Computed properties of TaRe3S5Te3 (P3m1)

TaRe3S5Te3 was modelled from TaW3S5Te3 (P3m1; itself made from WS2 by substitution) by replacing W by Re.

We optimised the atoms and lattice with plane-wave r2SCAN+D3(BJ) in VASP, keeping the symmetry. We then ran the hybrid HSE06+D3(BJ) (VASP) on the result.

Computing times, on virtual CPUs of a shared Intel Xeon server
Method | k-points | One run
r2SCAN+D3(BJ) (VASP) | 12×12×1 | not given
r2SCAN+D3(BJ) (GPAW) | 12×12×1 | 13 min on 8 CPUs
HSE06+D3(BJ) (VASP) | 12×12×1 | not given
One run is the wall time to compute the 12-atom cell from scratch, at fixed geometry with those k-points, plus any analysis of its bands, orbitals and charges, which differs between methods. HSE06+D3(BJ) (VASP) takes its exact exchange from every second k-point along each axis.

The formation energy's elemental references include the S8 molecule. HSE06+D3(BJ) tends to make a metal's bands too wide and its moments too large, so a GGA is often nearer to measurement. The density of states is a broadened average over interpolated bands, and can be 20% or more from the value at the Fermi level itself.

data_TaRe3S5Te3
_symmetry_space_group_name_H-M 'P3m1'
_symmetry_Int_Tables_number 156
_cell_length_a 3.295
_cell_length_b 3.295
_cell_length_c 25.851
_cell_angle_alpha 90
_cell_angle_beta 90
_cell_angle_gamma 120
loop_
_atom_site_label
_atom_site_fract_x
_atom_site_fract_y
_atom_site_fract_z
S1 0 0 0.3162
S2 0 0 0.4368
S3 0.3333 0.6667 0.2006
S4 0 0 0.8014
S5 0.3333 0.6667 0.6834
Te1 0.3333 0.6667 0.0691
Te2 0.3333 0.6667 0.5524
Te3 0 0 0.9331
Ta1 0.3333 0.6667 0.3764
Re1 0 0 0.1462
Re2 0 0 0.629
Re3 0.3333 0.6667 0.8555

Formation energy (eV/atom): r2SCAN+D3(BJ) gives −0.386
Volume per atom (Å³): r2SCAN+D3(BJ) gives 20.26
Density of states within 0.4 eV of E_F (states/eV per atom): r2SCAN+D3(BJ) gives 0.69, HSE06+D3(BJ) gives 0.54

It has no band gap in r2SCAN+D3(BJ), and the states at the Fermi level are mainly Re d. It has none in HSE06+D3(BJ) either.